Crystal record: CaFeV3O10 (P-1)

The starting structure is that of SrV4O10 (P-1), with the V on one of its sites replaced by Fe, and Sr replaced by Ca.

Method
VASP relaxed the atoms and the lattice in PBE+U, with PBE PAW potentials (O, Ca_pv, V_pv, Fe_pv), a 520 eV cutoff, Gaussian smearing of 0.05 eV, U = 3.25 eV on V d, U = 5.3 eV on Fe d and 4×3×3 k-points along the computed cell's own vectors. r2SCAN was run once at that geometry, with no U, from the same starting spins. The spins are collinear and spin–orbit coupling is left out, so no moment has an orbital part. An atom's moment is the part within a sphere round it, so the atoms' moments needn't add up to the cell's. In a test, such moments on V to Ni lay typically 0.2 to 0.4 μB from measured ordered moments. In a test, a search of spin orders like the one below ended with antiparallel spins for three in four known antiferromagnets, and with parallel ones for seven in eight ferromagnets.

Computing times, on virtual CPUs of a shared server
Method | k-points | Work | Runs | Total CPU time
PBE+U (VASP) | 4×3×3 | 1 cell of 30 atoms, relaxed | 7 | 7.8 h
r2SCAN (VASP) | 4×3×3 | 1 cell of 30 atoms, fixed geometry | 1 | 2.7 h
A total includes any relaxation, mostly from another method's geometry, and further runs for band edges, spin states, other properties or references, whose cells and meshes can differ.

The PBE+U formation energy is against the pure elements, each relaxed by the same method but with no U on V or Fe. It includes the fitted corrections of Wang et al. (2021) that the Materials Project uses: −0.687 eV for each O, −1.700 eV for each V and −2.256 eV for each Fe. In a test on known compounds, such values lay typically 0.05 eV per atom from measured enthalpies, and over 0.18 in one case of ten. It doesn't show whether the crystal is stable against other compounds.

Structure
The crystal is triclinic (P-1). Its 30-atom cell in extended XYZ format, in Å:
30
Lattice="6.1428 -0.0857 0.0587 2.103 7.0213 0.1027 0.4213 0.0145 9.3255" pbc="T T T"
O 5.812 0.305 1.414
O 6.902 3.667 1.457
O 6.422 3.812 5.619
O 5.492 0.173 5.769
O 5.597 2.055 3.48
O 6.699 5.725 3.386
O 4.211 0.92 8.041
O 4.973 3.986 8.014
O 4.629 4.383 3.597
O 3.579 0.816 3.238
O 5.088 6.134 6.249
O 4.038 2.567 5.89
O 3.694 2.965 1.472
O 4.456 6.03 1.446
O 1.968 1.225 6.101
O 3.07 4.895 6.007
O 3.175 6.777 3.718
O 2.245 3.138 3.868
O 1.765 3.283 8.03
O 2.855 6.645 8.073
Ca 6.233 2.366 9.346
Ca 2.434 4.584 0.14
V 3.902 0.795 6.448
V 4.765 6.155 3.039
V 5.572 0.25 3.051
V 4.905 4.238 6.362
V 3.762 2.712 3.125
V 3.095 6.7 6.436
Fe 6.669 3.736 3.251
Fe 1.998 3.214 6.236

Spin moments in μB, in the same order of atoms:
PBE+U: 0.00 0.25 −0.03 0.00 0.04 0.04 0.00 0.00 0.04 0.00 0.00 −0.04 0.00 0.00 −0.04 −0.04 0.00 0.03 −0.25 0.00 0.00 0.00 −0.02 0.02 0.09 −0.06 0.06 −0.09 4.21 −4.21
r2SCAN: 0.00 0.33 −0.04 0.00 0.06 0.05 0.00 0.00 0.05 0.00 0.00 −0.05 0.00 0.00 −0.05 −0.06 0.00 0.04 −0.33 0.00 0.00 0.00 −0.03 0.03 0.12 −0.07 0.07 −0.12 3.98 −3.98

Results
Net spin moment of the 30-atom cell: PBE+U gives 0.00 μB, r2SCAN gives 0.00 μB
Formation energy: PBE+U gives −2.367 eV/atom
Volume: PBE+U gives 13.46 Å³ per atom

In PBE+U the state given has antiparallel spins that cancel, and a gap at the computed k-points. Its spins started with sizes of 5 μB on Fe. The crystal was first relaxed from a start with parallel spins, and one other pattern of signs was then tried at that geometry. That lay 6 meV per atom of Fe below the first state, so it was relaxed in its turn and is the one given. The first had parallel spins, with a net moment of 10.00 μB for this cell. So small a difference leaves the true order open. The relaxation kept the symmetry of the atoms and their starting spins. Any distortions of under 0.02 Å were then averaged out.